RuPdCo (P3m1)

This crystal was derived from RuIrCo (P3m1; itself made from Ru by substitution) by replacing Ir by Pd.

Method
PBEsol: plane-wave DFT (VASP), gave the structure
PET-OMat-S: machine-learned potential, relaxed for itself
TM: meta-GGA DFT (VASP), at the PBEsol geometry
r2SCAN: meta-GGA DFT (GPAW), at the PBEsol geometry

Computing times, on virtual CPUs of a shared Intel Xeon server
Method | k-points | One run
PBEsol (VASP) | 17×17×3 | not given
TM (VASP) | 17×17×3 | not given
r2SCAN (GPAW) | 17×17×3 | 7.9 min on 8 CPUs
PET-OMat-S | n/a | under 1 s on 1 CPU
PBEsol+DMFT (w2dynamics) | 22×22×4 | not given
One run is the wall time to compute the 6-atom cell from scratch, at fixed geometry with those k-points, plus any analysis of its bands, orbitals and charges, which differs between methods. DMFT's k-points and times are for primitive cells, which can have fewer atoms, and one run covers its bands and all the iterations of its loop.

TM is Tao and Mo's meta-GGA, which comes from an expansion of the density matrix. The density of states is a broadened average over interpolated bands, and can be 20% or more from the value at the Fermi level itself. Bulk RuPdCo was computed with parallel spins. At its relaxed geometry under PBEsol, one antiparallel start ends about 170 meV per magnetic atom higher, and no other order was tried.

Structure
The crystal is trigonal (P3m1). Its primitive cell in fractional coordinates:
a, b, c = 2.672, 2.672, 12.571 Å; α, β, γ = 90°, 90°, 120°
Co 0.6667 0.3333 0.5873
Co 0.6667 0.3333 0.9195
Ru 0.3333 0.6667 0.0779
Ru 0.6667 0.3333 0.241
Pd 0.3333 0.6667 0.422
Pd 0.3333 0.6667 0.7524

Properties
Formation energy (eV/atom): PBEsol gives 0.110, PET-OMat-S gives 0.100
Spin moment per atom (μB): PBEsol gives 0.64, TM gives 0.68, r2SCAN gives 0.72
Volume per atom (Å³): PBEsol gives 12.95, PET-OMat-S gives 13.50
Bulk modulus (GPa): PET-OMat-S gives 195
Density of states at E_F (states/eV per atom): PBEsol gives 1.12, TM gives 1.03, r2SCAN gives 0.88

It has no band gap in PBEsol, and the states at the Fermi level are mainly Co d, Ru d and Pd d. Dynamical mean-field theory (PBEsol+DMFT in w2dynamics; U = 7.3 eV and J = 0.88 eV on Co d; U = 5.1 eV and J = 0.7 eV on Pd d; U = 4.7 eV and J = 0.62 eV on Ru d) describes the paramagnet at 600 K. Such results depend on U and J. The paramagnet is a metal whose quasiparticles are damped, so its mass enhancement is rough. It has a mass enhancement of 3.6 and unscreened d moments of up to 1.6 μB.

Stability
At 0 K, PET-OMat-S finds no imaginary vibration at the zone centre. In PBEsol it is unstable against its elements.